Relaxed structures: In2GaAlSb4

In In2GaAlSb4, one In atom in 8 (site 2 of 3) was replaced by Cd or Tl. All runs used one cell of 32 atoms, in which the atoms and the lattice relaxed.

In2GaAlSb4 (P-4m2), relaxed in HSE06:
{"group": "P-4m2", "cell": {"a": 4.484, "c": 25.454}, "sites": [["Al", "2e", 0, 0, 0.3749], ["Ga", "2e", 0, 0, 0.1249], ["In", "1b", 0.5, 0.5, 0], ["In", "1c", 0.5, 0.5, 0.5], ["In", "2f", 0.5, 0.5, 0.2498], ["Sb", "2g", 0, 0.5, 0.0666], ["Sb", "2g", 0, 0.5, 0.3166], ["Sb", "2g", 0, 0.5, 0.5667], ["Sb", "2g", 0, 0.5, 0.8167]]}

In2GaAlSb4 (P-4m2), relaxed in HSEsol:
{"group": "P-4m2", "cell": {"a": 4.443, "c": 25.166}, "sites": [["Al", "2e", 0, 0, 0.3747], ["Ga", "2e", 0, 0, 0.1247], ["In", "1b", 0.5, 0.5, 0], ["In", "1c", 0.5, 0.5, 0.5], ["In", "2f", 0.5, 0.5, 0.2494], ["Sb", "2g", 0, 0.5, 0.0665], ["Sb", "2g", 0, 0.5, 0.316], ["Sb", "2g", 0, 0.5, 0.5666], ["Sb", "2g", 0, 0.5, 0.8171]]}

Cd substituting for In (site 2 of 3) in In2GaAlSb4 (P-4m2), 1 in 8, spin-polarized, relaxed in r2SCAN:
{"group": "I-42m", "cell": {"a": 6.314, "c": 51.334}, "sites": [["Al", "8h", 0, 0.5, 0.1876], ["Cd", "2a", 0, 0, 0], ["Ga", "8h", 0, 0.5, 0.0625], ["In", "2b", 0, 0, 0.5], ["In", "4e", 0, 0, 0.1252], ["In", "4e", 0, 0, 0.2501], ["In", "4e", 0, 0, 0.3752], ["Sb", "8i", 0.2477, 0.2477, 0.0336], ["Sb", "8i", 0.2491, 0.2491, 0.9082], ["Sb", "8i", 0.2495, 0.2495, 0.6584], ["Sb", "8i", 0.2498, 0.2498, 0.7833]]}

Cd substituting for In (site 2 of 3) in In2GaAlSb4 (P-4m2), 1 in 8, spin-polarized, relaxed in PBEsol:
{"group": "I-42m", "cell": {"a": 6.288, "c": 51.005}, "sites": [["Al", "8h", 0, 0.5, 0.1875], ["Cd", "2a", 0, 0, 0], ["Ga", "8h", 0, 0.5, 0.0623], ["In", "2b", 0, 0, 0.5], ["In", "4e", 0, 0, 0.125], ["In", "4e", 0, 0, 0.2501], ["In", "4e", 0, 0, 0.3753], ["Sb", "8i", 0.247, 0.247, 0.0334], ["Sb", "8i", 0.2491, 0.2491, 0.9083], ["Sb", "8i", 0.2495, 0.2495, 0.6583], ["Sb", "8i", 0.2497, 0.2497, 0.7833]]}

Cd substituting for In (site 2 of 3) in In2GaAlSb4 (P-4m2), 1 in 8, spin-polarized, relaxed in r2SCAN+D3(BJ):
{"group": "I-42m", "cell": {"a": 6.28, "c": 51.075}, "sites": [["Al", "8h", 0, 0.5, 0.1875], ["Cd", "2a", 0, 0, 0], ["Ga", "8h", 0, 0.5, 0.0625], ["In", "2b", 0, 0, 0.5], ["In", "4e", 0, 0, 0.1251], ["In", "4e", 0, 0, 0.2501], ["In", "4e", 0, 0, 0.3752], ["Sb", "8i", 0.2477, 0.2477, 0.0336], ["Sb", "8i", 0.2491, 0.2491, 0.9083], ["Sb", "8i", 0.2495, 0.2495, 0.6584], ["Sb", "8i", 0.2498, 0.2498, 0.7833]]}

Tl substituting for In (site 2 of 3) in In2GaAlSb4 (P-4m2), 1 in 8, relaxed in r2SCAN:
{"group": "I-42m", "cell": {"a": 6.358, "c": 50.949}, "sites": [["Al", "8h", 0, 0.5, 0.1876], ["Ga", "8h", 0, 0.5, 0.0628], ["In", "2b", 0, 0, 0.5], ["In", "4e", 0, 0, 0.1253], ["In", "4e", 0, 0, 0.2501], ["In", "4e", 0, 0, 0.3751], ["Sb", "8i", 0.2472, 0.2472, 0.5339], ["Sb", "8i", 0.2492, 0.2492, 0.9081], ["Sb", "8i", 0.2495, 0.2495, 0.6585], ["Sb", "8i", 0.2498, 0.2498, 0.7833], ["Tl", "2a", 0, 0, 0]]}

Tl substituting for In (site 2 of 3) in In2GaAlSb4 (P-4m2), 1 in 8, relaxed in PBEsol:
{"group": "I-42m", "cell": {"a": 6.336, "c": 50.652}, "sites": [["Al", "8h", 0, 0.5, 0.1876], ["Ga", "8h", 0, 0.5, 0.0628], ["In", "2b", 0, 0, 0.5], ["In", "4e", 0, 0, 0.1252], ["In", "4e", 0, 0, 0.2501], ["In", "4e", 0, 0, 0.3751], ["Sb", "8i", 0.2473, 0.2473, 0.5339], ["Sb", "8i", 0.2492, 0.2492, 0.9082], ["Sb", "8i", 0.2494, 0.2494, 0.6584], ["Sb", "8i", 0.2497, 0.2497, 0.7833], ["Tl", "2a", 0, 0, 0]]}

Tl substituting for In (site 2 of 3) in In2GaAlSb4 (P-4m2), 1 in 8, relaxed in r2SCAN+D3(BJ):
{"group": "I-42m", "cell": {"a": 6.325, "c": 50.678}, "sites": [["Al", "8h", 0, 0.5, 0.1875], ["Ga", "8h", 0, 0.5, 0.0628], ["In", "2b", 0, 0, 0.5], ["In", "4e", 0, 0, 0.1252], ["In", "4e", 0, 0, 0.2501], ["In", "4e", 0, 0, 0.3751], ["Sb", "8i", 0.2473, 0.2473, 0.5339], ["Sb", "8i", 0.2492, 0.2492, 0.9082], ["Sb", "8i", 0.2494, 0.2494, 0.6584], ["Sb", "8i", 0.2497, 0.2497, 0.7833], ["Tl", "2a", 0, 0, 0]]}

Tl substituting for In (site 2 of 3) in In2GaAlSb4 (P-4m2), 1 in 8, relaxed in HSE06:
{"group": "I-42m", "cell": {"a": 6.347, "c": 50.976}, "sites": [["Al", "8h", 0, 0.5, 0.1876], ["Ga", "8h", 0, 0.5, 0.0628], ["In", "2b", 0, 0, 0.5], ["In", "4e", 0, 0, 0.1253], ["In", "4e", 0, 0, 0.25], ["In", "4e", 0, 0, 0.3749], ["Sb", "8i", 0.2476, 0.2476, 0.5338], ["Sb", "8i", 0.2494, 0.2494, 0.908], ["Sb", "8i", 0.2496, 0.2496, 0.6585], ["Sb", "8i", 0.2498, 0.2498, 0.7833], ["Tl", "2a", 0, 0, 0]]}

Tl substituting for In (site 2 of 3) in In2GaAlSb4 (P-4m2), 1 in 8, relaxed in HSEsol:
{"group": "I-42m", "cell": {"a": 6.287, "c": 50.418}, "sites": [["Al", "8h", 0, 0.5, 0.1875], ["Ga", "8h", 0, 0.5, 0.0627], ["In", "2b", 0, 0, 0.5], ["In", "4e", 0, 0, 0.1251], ["In", "4e", 0, 0, 0.2501], ["In", "4e", 0, 0, 0.3752], ["Sb", "8i", 0.2477, 0.2477, 0.5337], ["Sb", "8i", 0.2493, 0.2493, 0.9082], ["Sb", "8i", 0.2495, 0.2495, 0.6582], ["Sb", "8i", 0.2497, 0.2497, 0.7832], ["Tl", "2a", 0, 0, 0]]}
